Al4PBiSb2 (I-42m)

Al4PBiSb2 was modelled from In4PAsSb2 (P-4m2; itself made from InAs by substitution) by rearranging the As and Sb atoms into a pattern of space group I-42m, then replacing In by Al, then replacing As by Bi.

Method
The geometry is from r2SCAN (VASP, 520 eV cutoff) under symmetry constraints. Single-point runs followed with the hybrid HSE06 (VASP). Values from PBEsol (VASP) follow a separate relaxation.

Computing times, on virtual CPUs of a shared Intel Xeon server
Method | k-points | One run
r2SCAN (VASP) | 5×5×5 | not given
r2SCAN (GPAW) | 5×5×5 | 63 min on 8 CPUs
PBEsol (VASP) | 5×5×5 | not given
SCAN (VASP) | 5×5×5 | not given
TASK (VASP) | 5×5×5 | not given
DD-r2SCANH (VASP) | 3×3×3 | not given
HSE06 (VASP) | 6×6×6 | not given
One run is the wall time to compute the 16-atom cell from scratch, at fixed geometry with those k-points, plus any analysis of its bands, orbitals and charges, which differs between methods. HSE06 (VASP) takes its exact exchange from every second k-point along each axis. One run of DD-r2SCANH (VASP) leaves out the run for its permittivity.

Spin-orbit coupling is left out of the properties listed below, though the crystal holds Bi and Sb. The formation energy's elemental references include orthorhombic P.

Properties
Band gap (eV): r2SCAN gives 0.97, HSE06 gives 1.23, PBEsol gives 0.57
Formation energy (eV/atom): r2SCAN gives −0.250, PBEsol gives −0.115
Volume per atom (Å³): r2SCAN gives 27.56, PBEsol gives 27.40
Harmonic-mean electron mass (m_e): r2SCAN gives 0.283, PBEsol gives 0.118
Harmonic-mean hole mass (m_e): r2SCAN gives 0.19, PBEsol gives 0.16

In r2SCAN the valence edge is mainly Sb p and Bi p.

Stability
At 0 K, the machine-learned potential MACE-MPA-0 finds no imaginary vibration in a supercell of 64 atoms.

Structure
The crystal is tetragonal, I-42m (No. 121), with a = 6.039 Å, c = 24.181 Å. Its sites are P 4d (0, 1/2, 1/4); Sb 4c (0, 1/2, 0), 4e (0, 0, 0.3684); Al 8i (0.254, 0.254, 0.1986), 8i (0.248, 0.248, 0.4346); Bi 4e (0, 0, 0.1324).